Relaxed structures: CaOF

Biaxial strain was applied to CaOF in the (001) plane. Positive strain is tensile. Indices refer to the conventional cell of the ordered crystal (C2/m). The atoms and the rest of the lattice relaxed, so that the only stress is the imposed one.

CaOF (C2/m), relaxed in HSE06 (our DFT code):
{"group": "C2/m", "cell": {"a": 6.43, "b": 3.926, "c": 6.331, "beta": 97.94}, "sites": [["Ca", "4i", 0.2048, 0, 0.2549], ["F", "4i", 0.1563, 0, 0.8715], ["O", "4i", 0.0695, 0.5, 0.4174]]}

CaOF (C2/m), relaxed in PBEsol (GPAW):
{"group": "C2/m", "cell": {"a": 6.361, "b": 3.912, "c": 6.248, "beta": 97.74}, "sites": [["Ca", "4i", 0.2039, 0, 0.2545], ["F", "4i", 0.1577, 0, 0.871], ["O", "4i", 0.0708, 0.5, 0.4151]]}

CaOF (C2/m), relaxed in PBEsol+D3(BJ)-ATM (our DFT code):
{"group": "C2/m", "cell": {"a": 6.326, "b": 3.893, "c": 6.211, "beta": 97.76}, "sites": [["Ca", "4i", 0.2038, 0, 0.2543], ["F", "4i", 0.1578, 0, 0.8711], ["O", "4i", 0.071, 0.5, 0.4147]]}

CaOF (C2/m), relaxed in r2SCAN+rVV10 (our DFT code):
{"group": "C2/m", "cell": {"a": 6.374, "b": 3.916, "c": 6.261, "beta": 97.83}, "sites": [["Ca", "4i", 0.2042, 0, 0.2538], ["F", "4i", 0.1575, 0, 0.8718], ["O", "4i", 0.0708, 0.5, 0.4146]]}

CaOF (C2/m), +1.2% biaxial strain in the (001) plane, relaxed in HSE06 (our DFT code):
{"group": "C2/m", "cell": {"a": 6.507, "b": 3.973, "c": 6.261, "beta": 98.12}, "sites": [["Ca", "4i", 0.2044, 0, 0.2547], ["F", "4i", 0.156, 0, 0.8702], ["O", "4i", 0.0694, 0.5, 0.4171]]}

CaOF (C2/m), +1.2% biaxial strain in the (001) plane, relaxed in PBEsol (GPAW):
{"group": "C2/m", "cell": {"a": 6.437, "b": 3.959, "c": 6.177, "beta": 97.9}, "sites": [["Ca", "4i", 0.2034, 0, 0.2545], ["F", "4i", 0.1574, 0, 0.8692], ["O", "4i", 0.0705, 0.5, 0.4146]]}

CaOF (C2/m), +1.2% biaxial strain in the (001) plane, relaxed in r2SCAN (our DFT code):
{"group": "C2/m", "cell": {"a": 6.476, "b": 3.977, "c": 6.219, "beta": 98.05}, "sites": [["Ca", "4i", 0.2042, 0, 0.254], ["F", "4i", 0.157, 0, 0.8699], ["O", "4i", 0.0704, 0.5, 0.4147]]}

CaOF (C2/m), +1.2% biaxial strain in the (001) plane, relaxed in PBEsol+D3(BJ)-ATM (our DFT code):
{"group": "C2/m", "cell": {"a": 6.402, "b": 3.94, "c": 6.138, "beta": 97.93}, "sites": [["Ca", "4i", 0.2033, 0, 0.2543], ["F", "4i", 0.1575, 0, 0.8692], ["O", "4i", 0.0707, 0.5, 0.4141]]}

CaOF (C2/m), +1.2% biaxial strain in the (001) plane, relaxed in r2SCAN+rVV10 (our DFT code):
{"group": "C2/m", "cell": {"a": 6.451, "b": 3.963, "c": 6.189, "beta": 98.0}, "sites": [["Ca", "4i", 0.2038, 0, 0.2539], ["F", "4i", 0.1572, 0, 0.8698], ["O", "4i", 0.0706, 0.5, 0.4141]]}

CaOF (C2/m), +2.4% biaxial strain in the (001) plane, relaxed in HSE06 (our DFT code):
{"group": "C2/m", "cell": {"a": 6.584, "b": 4.02, "c": 6.193, "beta": 98.28}, "sites": [["Ca", "4i", 0.2039, 0, 0.2546], ["F", "4i", 0.1557, 0, 0.8688], ["O", "4i", 0.0692, 0.5, 0.4168]]}

CaOF (C2/m), +2.4% biaxial strain in the (001) plane, relaxed in PBEsol (GPAW):
{"group": "C2/m", "cell": {"a": 6.513, "b": 4.006, "c": 6.102, "beta": 98.06}, "sites": [["Ca", "4i", 0.2027, 0, 0.2544], ["F", "4i", 0.1571, 0, 0.8673], ["O", "4i", 0.0703, 0.5, 0.414]]}

CaOF (C2/m), +2.4% biaxial strain in the (001) plane, relaxed in r2SCAN (our DFT code):
{"group": "C2/m", "cell": {"a": 6.553, "b": 4.024, "c": 6.149, "beta": 98.21}, "sites": [["Ca", "4i", 0.2037, 0, 0.254], ["F", "4i", 0.1567, 0, 0.8681], ["O", "4i", 0.0702, 0.5, 0.4142]]}

CaOF (C2/m), +2.4% biaxial strain in the (001) plane, relaxed in PBEsol+D3(BJ)-ATM (our DFT code):
{"group": "C2/m", "cell": {"a": 6.477, "b": 3.987, "c": 6.065, "beta": 98.07}, "sites": [["Ca", "4i", 0.2025, 0, 0.2543], ["F", "4i", 0.1573, 0, 0.8672], ["O", "4i", 0.0704, 0.5, 0.4135]]}

CaOF (C2/m), +2.4% biaxial strain in the (001) plane, relaxed in r2SCAN+rVV10 (our DFT code):
{"group": "C2/m", "cell": {"a": 6.527, "b": 4.01, "c": 6.118, "beta": 98.14}, "sites": [["Ca", "4i", 0.2031, 0, 0.2539], ["F", "4i", 0.1569, 0, 0.8679], ["O", "4i", 0.0702, 0.5, 0.4135]]}

CaOF (C2/m), +3.6% biaxial strain in the (001) plane, relaxed in HSE06 (our DFT code):
{"group": "C2/m", "cell": {"a": 6.661, "b": 4.068, "c": 6.128, "beta": 98.42}, "sites": [["Ca", "4i", 0.2032, 0, 0.2546], ["F", "4i", 0.1555, 0, 0.8673], ["O", "4i", 0.0692, 0.5, 0.4166]]}

CaOF (C2/m), +3.6% biaxial strain in the (001) plane, relaxed in PBEsol (GPAW):
{"group": "C2/m", "cell": {"a": 6.59, "b": 4.053, "c": 6.032, "beta": 98.19}, "sites": [["Ca", "4i", 0.2019, 0, 0.2546], ["F", "4i", 0.1568, 0, 0.8653], ["O", "4i", 0.07, 0.5, 0.4135]]}

CaOF (C2/m), +3.6% biaxial strain in the (001) plane, relaxed in r2SCAN (our DFT code):
{"group": "C2/m", "cell": {"a": 6.63, "b": 4.071, "c": 6.081, "beta": 98.35}, "sites": [["Ca", "4i", 0.203, 0, 0.2541], ["F", "4i", 0.1564, 0, 0.8662], ["O", "4i", 0.0699, 0.5, 0.4137]]}

CaOF (C2/m), +3.6% biaxial strain in the (001) plane, relaxed in PBEsol+D3(BJ)-ATM (our DFT code):
{"group": "C2/m", "cell": {"a": 6.553, "b": 4.034, "c": 5.994, "beta": 98.21}, "sites": [["Ca", "4i", 0.2017, 0, 0.2545], ["F", "4i", 0.1569, 0, 0.865], ["O", "4i", 0.0701, 0.5, 0.413]]}

CaOF (C2/m), +3.6% biaxial strain in the (001) plane, relaxed in r2SCAN+rVV10 (our DFT code):
{"group": "C2/m", "cell": {"a": 6.604, "b": 4.057, "c": 6.048, "beta": 98.27}, "sites": [["Ca", "4i", 0.2024, 0, 0.2541], ["F", "4i", 0.1566, 0, 0.8658], ["O", "4i", 0.07, 0.5, 0.4129]]}

CaOF (C2/m), +3.6% biaxial strain in the (001) plane, other dimensions held, relaxed in HSE06 (our DFT code):
{"group": "C2/m", "cell": {"a": 6.661, "b": 4.068, "c": 6.336, "beta": 98.22}, "sites": [["Ca", "4i", 0.2066, 0, 0.2551], ["F", "4i", 0.1549, 0, 0.8693], ["O", "4i", 0.0696, 0.5, 0.4191]]}

CaOF (C2/m), +3.6% biaxial strain in the (001) plane, other dimensions held, relaxed in PBEsol (GPAW):
{"group": "C2/m", "cell": {"a": 6.59, "b": 4.053, "c": 6.252, "beta": 98.02}, "sites": [["Ca", "4i", 0.2053, 0, 0.2549], ["F", "4i", 0.1563, 0, 0.8682], ["O", "4i", 0.0706, 0.5, 0.4165]]}

CaOF (C2/m), +3.6% biaxial strain in the (001) plane, other dimensions held, relaxed in r2SCAN (our DFT code):
{"group": "C2/m", "cell": {"a": 6.63, "b": 4.071, "c": 6.294, "beta": 98.16}, "sites": [["Ca", "4i", 0.2063, 0, 0.2544], ["F", "4i", 0.1559, 0, 0.869], ["O", "4i", 0.0704, 0.5, 0.4164]]}

CaOF (C2/m), +3.6% biaxial strain in the (001) plane, other dimensions held, relaxed in PBEsol+D3(BJ)-ATM (our DFT code):
{"group": "C2/m", "cell": {"a": 6.553, "b": 4.034, "c": 6.216, "beta": 98.04}, "sites": [["Ca", "4i", 0.205, 0, 0.2547], ["F", "4i", 0.1564, 0, 0.8682], ["O", "4i", 0.0707, 0.5, 0.416]]}

CaOF (C2/m), +3.6% biaxial strain in the (001) plane, other dimensions held, relaxed in r2SCAN+rVV10 (our DFT code):
{"group": "C2/m", "cell": {"a": 6.604, "b": 4.057, "c": 6.265, "beta": 98.1}, "sites": [["Ca", "4i", 0.2055, 0, 0.2542], ["F", "4i", 0.1562, 0, 0.8689], ["O", "4i", 0.0705, 0.5, 0.4158]]}
